Relaxed structures: V2O3

Films of V2O3 with (0001) faces were cut to different thicknesses. Each has the bulk's composition, and bare surfaces. The in-plane lattice was held at the bulk's, and all atoms relaxed.

The (0001) surface of V2O3 (R-3c), 4.7 Å film, spin-polarized, relaxed in PBEsol (Quantum ESPRESSO):
10
Lattice="4.7759 0 0 -2.3879 4.136 0 0 0 17.5634" pbc="T T F"
V 0 1.379 6.962
O 1.66 1.379 7.612
O -0.83 2.816 7.612
O 1.558 4.077 7.612
V 2.388 0 8.782
V 2.388 2.757 8.782
O 3.116 1.379 9.952
O 0.83 2.816 9.952
O -1.558 4.077 9.952
V 0 1.379 10.602

The (0001) surface of V2O3 (R-3c), 9.5 Å film, spin-polarized, relaxed in PBEsol (Quantum ESPRESSO):
20
Lattice="4.7759 0 0 -2.3879 4.136 0 0 0 22.3119" pbc="T T F"
V 0 1.379 7.01
O 1.664 1.363 7.608
O -0.818 2.828 7.608
O 1.542 4.081 7.608
V 2.388 2.757 8.738
V 2.388 0 8.834
O 3.161 1.396 9.969
O 0.822 2.769 9.969
O -1.595 4.108 9.969
V 0 1.379 11.064
V 2.388 2.757 11.248
O 3.983 0.028 12.343
O 1.566 1.367 12.343
O -0.773 2.74 12.343
V 2.388 0 13.478
V 0 1.379 13.574
O 0.846 0.055 14.704
O 3.206 1.308 14.704
O 0.724 2.773 14.704
V 2.388 2.757 15.302
